Trigonal CsS3F from first principles

This crystal was built from CsO3Cl (R3m) by replacing O by S, then replacing Cl by F.

Method
Quantum ESPRESSO relaxed the cell in PBEsol, with GBRV 1.5 ultrasoft PBEsol pseudopotentials, cutoffs of 45 Ry for the orbitals and 360 Ry for the density, and Gaussian smearing of 0.02 eV. That geometry also served for the hybrid HSE06 (VASP). A copy was also relaxed with LAK (VASP).

Computing times, on virtual CPUs of a shared Intel Xeon server
Method | k-points | One run
PBEsol (Quantum ESPRESSO) | 5×5×5 | 2.2 min on 1 CPU
LAK (VASP) | 5×5×5 | not given
HSE06 (VASP) | 3×3×3 | not given
One run is the wall time to compute the 5-atom cell from scratch, at fixed geometry with those k-points, plus any analysis of its bands, orbitals and charges, which differs between methods.

The cell's proportions changed by 24% as it relaxed. A machine-learned potential finds that this structure, once disturbed, distorts and gains at least 107 meV per atom. The formation energy's elemental references include the S8 molecule.

Structure
The crystal is trigonal (R3m). Its primitive cell in POSCAR format:
CsS3F
1.0
3.0996 1.7896 5.1935
-3.0996 1.7896 5.1935
0 -3.5792 5.1935
S F Cs
3 1 1
Direct
0.3117 0.3117 0.9668
0.9668 0.3117 0.3117
0.3117 0.9668 0.3117
0.5418 0.5418 0.5418
0.992 0.992 0.992

Properties
Property | Method and value
Band gap (eV) | PBEsol gives 1.71, HSE06 gives 3.00, LAK gives 2.14
Formation energy (eV/atom) | PBEsol gives −0.658, LAK gives −0.710
Volume per atom (Å³) | PBEsol gives 34.57, LAK gives 35.70
Harmonic-mean electron mass (m_e) | PBEsol gives 4.101, LAK gives 3.869
Harmonic-mean hole mass (m_e) | LAK gives 6.23

In PBEsol the gap is direct; the valence edge is mainly S p; the conduction edge is mainly S p. Local-orbital LDA in the program CP2K has no result, as it relaxes the parent to another structure. Local-orbital PBEsol in the program SIESTA has no result, as it relaxes the parent to another structure.